Relaxed structures: La3Zn2

Films of La3Zn2 were cut with (001), (110) or (101) faces. Each has the bulk's composition, and bare surfaces. The in-plane lattice was held at the bulk's, and all atoms relaxed.

La3Zn2 (I4/mmm), relaxed in PBEsol (our DFT code):
{"group": "I4/mmm", "cell": {"a": 3.745, "c": 19.082}, "sites": [["La", "2a", 0, 0, 0], ["La", "4e", 0, 0, 0.1843], ["Zn", "4e", 0, 0, 0.4042]]}

La3Zn2 (I4/mmm), relaxed in vdW-DF3-opt2 (Quantum ESPRESSO):
{"group": "I4/mmm", "cell": {"a": 3.769, "c": 19.431}, "sites": [["La", "2a", 0, 0, 0], ["La", "4e", 0, 0, 0.183], ["Zn", "4e", 0, 0, 0.4053]]}

The (001) surface of La3Zn2 (I4/mmm), 9.5 Å film, relaxed in r2SCAN (our DFT code):
5
Lattice="3.8207 0 0 0 3.8207 0 0 0 20.0294" pbc="T T F"
La 1.91 1.91 6.564
Zn 0 0 8.142
La 1.91 1.91 10.015
Zn 0 0 11.887
La 1.91 1.91 13.466

The (001) surface of La3Zn2 (I4/mmm), 9.5 Å film, relaxed in PBEsol (our DFT code):
5
Lattice="3.7451 0 0 0 3.7451 0 0 0 20.0294" pbc="T T F"
La 1.873 1.873 6.587
Zn 0 0 8.194
La 1.873 1.873 10.015
Zn 0 0 11.836
La 1.873 1.873 13.442

The (001) surface of La3Zn2 (I4/mmm), 9.5 Å film, relaxed in vdW-DF3-opt2 (Quantum ESPRESSO):
5
Lattice="3.7692 0 0 0 3.7692 0 0 0 20.0294" pbc="T T F"
La 1.885 1.885 6.537
Zn 0 0 8.165
La 1.885 1.885 10.015
Zn 0 0 11.864
La 1.885 1.885 13.492

The (110) surface of La3Zn2 (I4/mmm), 7.9 Å film, relaxed in r2SCAN (our DFT code):
15
Lattice="5.4033 0 0 -2.7016 9.8092 0 0 0 18.2972" pbc="T T F"
La 2.702 0 6.341
Zn 0 1.817 6.585
La 2.702 3.481 6.636
La 0 6.328 6.636
Zn 2.702 7.992 6.585
La 0 0 9.149
Zn 2.702 1.716 9.149
La 0 3.747 9.149
La 2.702 6.062 9.149
Zn 0 8.093 9.149
Zn 0 1.817 11.712
La 2.702 3.481 11.661
La 0 6.328 11.661
Zn 2.702 7.992 11.712
La 2.702 0 11.957

The (110) surface of La3Zn2 (I4/mmm), 7.9 Å film, relaxed in PBEsol (our DFT code):
15
Lattice="5.2964 0 0 -2.6482 9.5402 0 0 0 18.2972" pbc="T T F"
La 2.648 0 6.316
Zn 0 1.762 6.616
Zn 2.648 7.779 6.616
La 2.648 3.411 6.701
La 0 6.129 6.701
La 0 0 9.149
Zn 2.648 1.612 9.149
La 0 3.641 9.149
La 2.648 5.899 9.149
Zn 0 7.929 9.149
La 2.648 3.411 11.596
La 0 6.129 11.596
Zn 0 1.762 11.681
Zn 2.648 7.779 11.681
La 2.648 0 11.981

The (110) surface of La3Zn2 (I4/mmm), 7.9 Å film, relaxed in vdW-DF3-opt2 (Quantum ESPRESSO):
15
Lattice="5.3305 0 0 -2.6652 9.716 0 0 0 18.2972" pbc="T T F"
La 2.665 0 6.376
Zn 0 1.808 6.594
La 2.665 3.486 6.646
La 0 6.23 6.646
Zn 2.665 7.908 6.594
La 0 0 9.149
Zn 2.665 1.721 9.149
La 0 3.704 9.149
La 2.665 6.012 9.149
Zn 0 7.995 9.149
Zn 0 1.808 11.703
La 2.665 3.486 11.652
La 0 6.23 11.652
Zn 2.665 7.908 11.703
La 2.665 0 11.921

The (101) surface of La3Zn2 (I4/mmm), 11.0 Å film, relaxed in r2SCAN (our DFT code):
15
Lattice="3.8207 0 0 -1.9104 9.9935 0 0 0 23.3229" pbc="T T F"
Zn 1.91 2.05 6.579
La 1.91 5.587 7.408
La 1.91 9.348 7.828
La 0 2.749 8.809
Zn 0 7.233 9.276
Zn 1.91 0.52 10.098
La 1.91 5.136 11
La 1.91 8.51 11.661
La 0 1.89 12.323
Zn 0 6.506 13.225
Zn 0 9.787 14.047
La 1.91 4.277 14.514
La 1.91 7.671 15.495
La 0 1.439 15.915
Zn 0 4.975 16.744

The (101) surface of La3Zn2 (I4/mmm), 11.0 Å film, relaxed in PBEsol (our DFT code):
15
Lattice="3.7451 0 0 -1.8725 9.7223 0 0 0 23.3229" pbc="T T F"
Zn 1.873 1.865 6.658
La 1.873 5.411 7.498
La 1.873 9.053 7.795
La 0 2.71 8.858
Zn 0 7.018 9.369
Zn 1.873 0.476 10.041
La 1.873 4.947 11.066
La 1.873 8.279 11.661
La 0 1.888 12.257
Zn 0 6.359 13.281
Zn 0 9.539 13.954
La 1.873 4.126 14.465
La 1.873 7.504 15.528
La 0 1.424 15.824
Zn 0 4.971 16.665

The (101) surface of La3Zn2 (I4/mmm), 11.0 Å film, relaxed in vdW-DF3-opt2 (Quantum ESPRESSO):
15
Lattice="3.7692 0 0 -1.8846 9.8971 0 0 0 23.3229" pbc="T T F"
Zn 1.885 1.841 6.56
La 1.885 5.531 7.441
La 1.885 9.203 7.846
La 0 2.728 8.792
Zn 0 7.1 9.364
Zn 1.885 0.535 10.094
La 1.885 4.993 11.02
La 1.885 8.428 11.661
La 0 1.965 12.303
Zn 0 6.423 13.229
Zn 0 9.755 13.959
La 1.885 4.23 14.531
La 1.885 7.652 15.477
La 0 1.427 15.882
Zn 0 5.117 16.763
